Relaxed structures: NiGaSn

In NiGaSn, one Ga atom in 8 was replaced by Si, Ge or In. All runs used one cell of 24 atoms, in which the atoms and the lattice relaxed.

NiGaSn (F-43m), relaxed in PBEsol:
{"group": "F-43m", "cell": {"a": 5.893}, "sites": [["Ga", "4d", 0.25, 0.25, 0.75], ["Ni", "4a", 0, 0, 0], ["Sn", "4c", 0.25, 0.25, 0.25]]}

NiGaSn (F-43m), relaxed in r2SCAN+rVV10:
{"group": "F-43m", "cell": {"a": 5.886}, "sites": [["Ga", "4d", 0.25, 0.25, 0.75], ["Ni", "4a", 0, 0, 0], ["Sn", "4c", 0.25, 0.25, 0.25]]}

NiGaSn (F-43m), relaxed in HSE06:
{"group": "F-43m", "cell": {"a": 5.908}, "sites": [["Ga", "4d", 0.25, 0.25, 0.75], ["Ni", "4a", 0, 0, 0], ["Sn", "4c", 0.25, 0.25, 0.25]]}

Si substituting for Ga in NiGaSn (F-43m), 1 in 8, relaxed in r2SCAN:
{"group": "F-43m", "cell": {"a": 11.797}, "sites": [["Ga", "4c", 0.25, 0.25, 0.25], ["Ga", "24f", 0, 0, 0.2497], ["Ni", "16e", 0.1248, 0.1248, 0.1248], ["Ni", "16e", 0.1285, 0.1285, 0.6285], ["Si", "4d", 0.25, 0.25, 0.75], ["Sn", "4a", 0, 0, 0], ["Sn", "4b", 0, 0, 0.5], ["Sn", "24g", 0.0012, 0.25, 0.25]]}

Si substituting for Ga in NiGaSn (F-43m), 1 in 8, relaxed in PBEsol:
{"group": "F-43m", "cell": {"a": 11.768}, "sites": [["Ga", "4c", 0.25, 0.25, 0.25], ["Ga", "24f", 0, 0, 0.2498], ["Ni", "16e", 0.1247, 0.1247, 0.1247], ["Ni", "16e", 0.1283, 0.1283, 0.6283], ["Si", "4d", 0.25, 0.25, 0.75], ["Sn", "4a", 0, 0, 0], ["Sn", "4b", 0, 0, 0.5], ["Sn", "24g", 0.0012, 0.25, 0.25]]}

Si substituting for Ga in NiGaSn (F-43m), 1 in 8, relaxed in HSE06:
{"group": "F-43m", "cell": {"a": 11.786}, "sites": [["Ga", "4c", 0.25, 0.25, 0.25], ["Ga", "24f", 0, 0, 0.2496], ["Ni", "16e", 0.1249, 0.1249, 0.1249], ["Ni", "16e", 0.1287, 0.1287, 0.6287], ["Si", "4d", 0.25, 0.25, 0.75], ["Sn", "4a", 0, 0, 0], ["Sn", "4b", 0, 0, 0.5], ["Sn", "24g", 0.0009, 0.25, 0.25]]}

Ge substituting for Ga in NiGaSn (F-43m), 1 in 8, relaxed in r2SCAN:
{"group": "F-43m", "cell": {"a": 11.838}, "sites": [["Ga", "4c", 0.25, 0.25, 0.25], ["Ga", "24f", 0, 0, 0.2497], ["Ge", "4d", 0.25, 0.25, 0.75], ["Ni", "16e", 0.1244, 0.1244, 0.1244], ["Ni", "16e", 0.1258, 0.1258, 0.6258], ["Sn", "4a", 0, 0, 0], ["Sn", "4b", 0, 0, 0.5], ["Sn", "24g", 0.0021, 0.25, 0.25]]}

Ge substituting for Ga in NiGaSn (F-43m), 1 in 8, relaxed in PBEsol:
{"group": "F-43m", "cell": {"a": 11.805}, "sites": [["Ga", "4c", 0.25, 0.25, 0.25], ["Ga", "24f", 0, 0, 0.2498], ["Ge", "4d", 0.25, 0.25, 0.75], ["Ni", "16e", 0.1242, 0.1242, 0.1242], ["Ni", "16e", 0.1256, 0.1256, 0.6256], ["Sn", "4a", 0, 0, 0], ["Sn", "4b", 0, 0, 0.5], ["Sn", "24g", 0.002, 0.25, 0.25]]}

Ge substituting for Ga in NiGaSn (F-43m), 1 in 8, relaxed in HSE06:
{"group": "F-43m", "cell": {"a": 11.83}, "sites": [["Ga", "4c", 0.25, 0.25, 0.25], ["Ga", "24f", 0, 0, 0.2496], ["Ge", "4d", 0.25, 0.25, 0.75], ["Ni", "16e", 0.1243, 0.1243, 0.1243], ["Ni", "16e", 0.1258, 0.1258, 0.6258], ["Sn", "4a", 0, 0, 0], ["Sn", "4b", 0, 0, 0.5], ["Sn", "24g", 0.002, 0.25, 0.25]]}

In substituting for Ga in NiGaSn (F-43m), 1 in 8, relaxed in r2SCAN:
{"group": "F-43m", "cell": {"a": 11.892}, "sites": [["Ga", "4c", 0.25, 0.25, 0.25], ["Ga", "24f", 0, 0, 0.2502], ["In", "4d", 0.25, 0.25, 0.75], ["Ni", "16e", 0.1224, 0.1224, 0.6224], ["Ni", "16e", 0.1246, 0.1246, 0.1246], ["Sn", "4a", 0, 0, 0], ["Sn", "4b", 0, 0, 0.5], ["Sn", "24g", 0.0027, 0.25, 0.25]]}

In substituting for Ga in NiGaSn (F-43m), 1 in 8, relaxed in PBEsol:
{"group": "F-43m", "cell": {"a": 11.852}, "sites": [["Ga", "4c", 0.25, 0.25, 0.25], ["Ga", "24f", 0, 0, 0.2502], ["In", "4d", 0.25, 0.25, 0.75], ["Ni", "16e", 0.1224, 0.1224, 0.6224], ["Ni", "16e", 0.1246, 0.1246, 0.1246], ["Sn", "4a", 0, 0, 0], ["Sn", "4b", 0, 0, 0.5], ["Sn", "24g", 0.0026, 0.25, 0.25]]}

In substituting for Ga in NiGaSn (F-43m), 1 in 8, relaxed in r2SCAN+rVV10:
{"group": "F-43m", "cell": {"a": 11.842}, "sites": [["Ga", "4c", 0.25, 0.25, 0.25], ["Ga", "24f", 0, 0, 0.2501], ["In", "4d", 0.25, 0.25, 0.75], ["Ni", "16e", 0.1224, 0.1224, 0.6224], ["Ni", "16e", 0.1246, 0.1246, 0.1246], ["Sn", "4a", 0, 0, 0], ["Sn", "4b", 0, 0, 0.5], ["Sn", "24g", 0.0027, 0.25, 0.25]]}

In substituting for Ga in NiGaSn (F-43m), 1 in 8, relaxed in HSE06:
{"group": "F-43m", "cell": {"a": 11.885}, "sites": [["Ga", "4c", 0.25, 0.25, 0.25], ["Ga", "24f", 0, 0, 0.2502], ["In", "4d", 0.25, 0.25, 0.75], ["Ni", "16e", 0.1225, 0.1225, 0.6225], ["Ni", "16e", 0.1247, 0.1247, 0.1247], ["Sn", "4a", 0, 0, 0], ["Sn", "4b", 0, 0, 0.5], ["Sn", "24g", 0.0027, 0.25, 0.25]]}
